Magnetic moments of Cr5CuGe3 (P63/mcm)

The starting structure is that of Ti5CuSn3 (Amm2), with Ti replaced by Cr, and Sn replaced by Ge.

Method
VASP relaxed the atoms and the lattice in PBE, with PBE PAW potentials (Cr_pv, Cu, Ge_d), a 520 eV cutoff, Gaussian smearing of 0.1 eV and 5×4×4 k-points along the computed cell's own vectors. The spins are collinear and spin–orbit coupling is left out, so no moment has an orbital part. An atom's moment is the part within a sphere round it, so the atoms' moments needn't add up to the cell's. In a test, such moments on V to Ni lay typically 0.2 to 0.4 μB from measured ordered moments. In a test, a search of spin orders like the one below ended with antiparallel spins for three in four known antiferromagnets, and with parallel ones for seven in eight ferromagnets.

Computing times, on virtual CPUs of a shared Intel Xeon server
Method | k-points | Work | Runs | Total CPU time
PBE (VASP) | 5×4×4 | 1 cell of 18 atoms, relaxed | 4 | 1.7 h
A total includes any relaxation, mostly from another method's geometry, and further runs for band edges, spin states, other properties or references, whose cells and meshes can differ.

The PBE formation energy is against the pure elements, each relaxed by the same method, and has no fitted corrections. In a test on known compounds, such values lay typically 0.05 eV per atom from measured enthalpies, and over 0.18 in one case of ten.

Structure
The crystal is hexagonal, P63/mcm (No. 193), with a = 7.407 Å, c = 4.990 Å. These and the sites are of the conventional cell, and the computed one has 18 atoms.

Element | Site | Position | Spin moment in PBE (μB)
Cr | 6g | 0, 0.2975, 1/4 | 2.28
Cr | 4d | 1/3, 2/3, 0 | 0.04
Cu | 2b | 0, 0, 0 | 0.06
Ge | 6g | 0, 0.6302, 1/4 | −0.06

Results
Property | Method and value
Net spin moment of the 18-atom cell | PBE gives 14.10 μB
Formation energy | PBE gives 0.097 eV/atom
Volume | PBE gives 13.17 Å³ per atom

In PBE the state given has parallel spins, and no gap or one of under 0.1 eV. Its spins started with sizes of 3 μB on Cr. The crystal was first relaxed from a start with parallel spins, and two other patterns of signs were then tried at that geometry. The first state is the one given. The nearest other had antiparallel spins that don't cancel, with a net moment of 9.79 μB for this cell, and lay 27 meV per atom of Cr above it. An order that wasn't tried may lie lower. The relaxation kept the symmetry of the atoms and their starting spins. Any distortions of under 0.02 Å were then averaged out. The crystal started in the space group Amm2 and ended in P63/mcm.

As the formation energy is positive, the crystal is unstable against its elements in this method.